Relaxed structures: Al5C3N

Biaxial strain was applied to Al5C3N in the (10-10) plane. Positive strain is tensile. The atoms and the rest of the lattice relaxed, so that the only stress is the imposed one.

Al5C3N (P63mc), -3% biaxial strain in the (10-10) plane, relaxed in r2SCAN:
{"group": "Cmc2_1", "cell": {"a": 3.191, "b": 5.792, "c": 21.033}, "sites": [["Al", "4a", 0, 0.0034, 0.1863], ["Al", "4a", 0, 0.0061, 0.9977], ["Al", "4a", 0, 0.3321, 0.0826], ["Al", "4a", 0, 0.3369, 0.3005], ["Al", "4a", 0, 0.3383, 0.892], ["C", "4a", 0, 0.0027, 0.3426], ["C", "4a", 0, 0.0056, 0.0958], ["C", "4a", 0, 0.3327, 0.9798], ["N", "4a", 0, 0.333, 0.2146]]}

Al5C3N (P63mc), -3% biaxial strain in the (10-10) plane, relaxed in PBEsol:
{"group": "Cmc2_1", "cell": {"a": 3.193, "b": 5.803, "c": 21.056}, "sites": [["Al", "4a", 0, 0.0032, 0.1864], ["Al", "4a", 0, 0.006, 0.9976], ["Al", "4a", 0, 0.3316, 0.083], ["Al", "4a", 0, 0.3363, 0.3004], ["Al", "4a", 0, 0.3381, 0.892], ["C", "4a", 0, 0.0025, 0.3425], ["C", "4a", 0, 0.0054, 0.0958], ["C", "4a", 0, 0.3323, 0.98], ["N", "4a", 0, 0.3322, 0.2142]]}

Al5C3N (P63mc), -1.5% biaxial strain in the (10-10) plane, relaxed in r2SCAN:
{"group": "Cmc2_1", "cell": {"a": 3.24, "b": 5.743, "c": 21.358}, "sites": [["Al", "4a", 0, 0.0016, 0.186], ["Al", "4a", 0, 0.0031, 0.9977], ["Al", "4a", 0, 0.3327, 0.0823], ["Al", "4a", 0, 0.3352, 0.3005], ["Al", "4a", 0, 0.3357, 0.8921], ["C", "4a", 0, 0.0013, 0.3429], ["C", "4a", 0, 0.0028, 0.0959], ["C", "4a", 0, 0.3331, 0.9795], ["N", "4a", 0, 0.3333, 0.2151]]}

Al5C3N (P63mc), -1.5% biaxial strain in the (10-10) plane, relaxed in PBEsol:
{"group": "Cmc2_1", "cell": {"a": 3.243, "b": 5.75, "c": 21.381}, "sites": [["Al", "4a", 0, 0.0015, 0.1861], ["Al", "4a", 0, 0.003, 0.9976], ["Al", "4a", 0, 0.3325, 0.0826], ["Al", "4a", 0, 0.3349, 0.3004], ["Al", "4a", 0, 0.3356, 0.8921], ["C", "4a", 0, 0.0012, 0.3428], ["C", "4a", 0, 0.0027, 0.0959], ["C", "4a", 0, 0.3328, 0.9797], ["N", "4a", 0, 0.3329, 0.2148]]}

Al5C3N (P63mc), +1.5% biaxial strain in the (10-10) plane, relaxed in r2SCAN:
{"group": "Cmc2_1", "cell": {"a": 3.339, "b": 5.655, "c": 22.008}, "sites": [["Al", "4a", 0, 0.0015, 0.8142], ["Al", "4a", 0, 0.003, 0.0026], ["Al", "4a", 0, 0.3311, 0.6078], ["Al", "4a", 0, 0.3313, 0.1997], ["Al", "4a", 0, 0.3339, 0.4179], ["C", "4a", 0, 0.0013, 0.6569], ["C", "4a", 0, 0.0027, 0.9038], ["C", "4a", 0, 0.3335, 0.5211], ["N", "4a", 0, 0.3331, 0.2841]]}

Al5C3N (P63mc), +1.5% biaxial strain in the (10-10) plane, relaxed in PBEsol:
{"group": "Cmc2_1", "cell": {"a": 3.341, "b": 5.657, "c": 22.032}, "sites": [["Al", "4a", 0, 0.0014, 0.6858], ["Al", "4a", 0, 0.003, 0.4974], ["Al", "4a", 0, 0.3313, 0.8923], ["Al", "4a", 0, 0.3317, 0.3003], ["Al", "4a", 0, 0.3342, 0.0824], ["C", "4a", 0, 0.0011, 0.8431], ["C", "4a", 0, 0.0026, 0.5962], ["C", "4a", 0, 0.3337, 0.9791], ["N", "4a", 0, 0.3335, 0.2156]]}

Al5C3N (P63mc), +3% biaxial strain in the (10-10) plane, relaxed in r2SCAN:
{"group": "Cmc2_1", "cell": {"a": 3.388, "b": 5.616, "c": 22.333}, "sites": [["Al", "4a", 0, 0.0029, 0.8142], ["Al", "4a", 0, 0.0061, 0.0029], ["Al", "4a", 0, 0.329, 0.6078], ["Al", "4a", 0, 0.3291, 0.1997], ["Al", "4a", 0, 0.3345, 0.4177], ["C", "4a", 0, 0.0026, 0.657], ["C", "4a", 0, 0.0052, 0.9035], ["C", "4a", 0, 0.3335, 0.5215], ["N", "4a", 0, 0.3325, 0.2837]]}

Al5C3N (P63mc), +3% biaxial strain in the (10-10) plane, relaxed in PBEsol:
{"group": "Cmc2_1", "cell": {"a": 3.391, "b": 5.614, "c": 22.358}, "sites": [["Al", "4a", 0, 0.0027, 0.8142], ["Al", "4a", 0, 0.006, 0.0029], ["Al", "4a", 0, 0.3293, 0.6077], ["Al", "4a", 0, 0.3299, 0.1998], ["Al", "4a", 0, 0.3351, 0.4175], ["C", "4a", 0, 0.0022, 0.657], ["C", "4a", 0, 0.005, 0.9036], ["C", "4a", 0, 0.3341, 0.5213], ["N", "4a", 0, 0.3334, 0.284]]}

Al5C3N (P63mc), +3% biaxial strain in the (10-10) plane, other dimensions held, relaxed in r2SCAN:
{"group": "Cmc2_1", "cell": {"a": 3.388, "b": 5.697, "c": 22.333}, "sites": [["Al", "4a", 0, 0.0023, 0.8142], ["Al", "4a", 0, 0.0045, 0.0028], ["Al", "4a", 0, 0.3298, 0.1997], ["Al", "4a", 0, 0.3298, 0.6077], ["Al", "4a", 0, 0.3336, 0.4177], ["C", "4a", 0, 0.0021, 0.657], ["C", "4a", 0, 0.0039, 0.9037], ["C", "4a", 0, 0.3329, 0.5213], ["N", "4a", 0, 0.332, 0.2838]]}

Al5C3N (P63mc), +3% biaxial strain in the (10-10) plane, other dimensions held, relaxed in PBEsol:
{"group": "Cmc2_1", "cell": {"a": 3.391, "b": 5.702, "c": 22.358}, "sites": [["Al", "4a", 0, 0.0021, 0.8142], ["Al", "4a", 0, 0.0043, 0.0028], ["Al", "4a", 0, 0.3301, 0.6077], ["Al", "4a", 0, 0.3304, 0.1998], ["Al", "4a", 0, 0.334, 0.4175], ["C", "4a", 0, 0.0018, 0.657], ["C", "4a", 0, 0.0037, 0.9037], ["C", "4a", 0, 0.3333, 0.5211], ["N", "4a", 0, 0.3326, 0.2841]]}
